Crystal record: Rb3TaTe4 (I-43m)

This crystal was built from Rb3TaSe4 (I-43m) by replacing Se by Te.

HSE06: hybrid DFT (VASP), gave the structure
r2SCAN: meta-GGA DFT (VASP), relaxed for itself
PET-OMat-S: machine-learned potential, relaxed for itself
SCAN: meta-GGA DFT (GPAW), relaxed for itself

Computing times, on virtual CPUs of a shared Intel Xeon server
Method | k-points | One run
HSE06 (VASP) | 3×3×3 | not given
r2SCAN (VASP) | 4×4×4 | not given
SCAN (GPAW) | 4×4×4 | 2.5 min on 2 CPUs
rMGGAC (VASP) | 4×4×4 | not given
HSE03 (VASP) | 3×3×3 | not given
PET-OMat-S | n/a | under 1 s on 1 CPU
One run is the wall time to compute the 8-atom cell from scratch, at fixed geometry with those k-points, plus any analysis of its bands, orbitals and charges, which differs between methods. Semilocal runs correct the energies, forces and stresses of HSE06 (VASP) and HSE03 (VASP) for a coarse k-mesh, and a single run's time leaves them out.

A machine-learned potential finds that this structure, once disturbed, distorts and gains at least 10 meV per atom. Spin-orbit coupling is left out of the properties listed below, though the crystal holds Te.

The crystal is cubic, I-43m (No. 217), with a = 8.916 Å. Its sites are Te 8c (0.331, 0.331, 0.331); Rb 6b (0, 0, 1/2); Ta 2a (0, 0, 0). Rb has 4 Te at 3.64 Å; Ta has 4 Te at 2.62 Å.

At 0 K, PBEsol in the program GPAW finds almost no stiffness against one strain.

Band gap (eV): HSE06 gives 2.08, r2SCAN gives 1.65, SCAN gives 1.64
Formation energy (eV/atom): HSE06 gives −0.897, r2SCAN gives −0.974, PET-OMat-S gives −0.789
Volume per atom (Å³): HSE06 gives 44.30, r2SCAN gives 43.65, PET-OMat-S gives 45.09, SCAN gives 42.80
Harmonic-mean electron mass (m_e): HSE06 gives 0.796, r2SCAN gives 0.838, SCAN gives 0.822
Harmonic-mean hole mass (m_e): HSE06 gives 0.85, r2SCAN gives 0.87, SCAN gives 0.84
Highest TO phonon at Γ (cm⁻¹): PET-OMat-S gives 202

In HSE06 the gap is direct.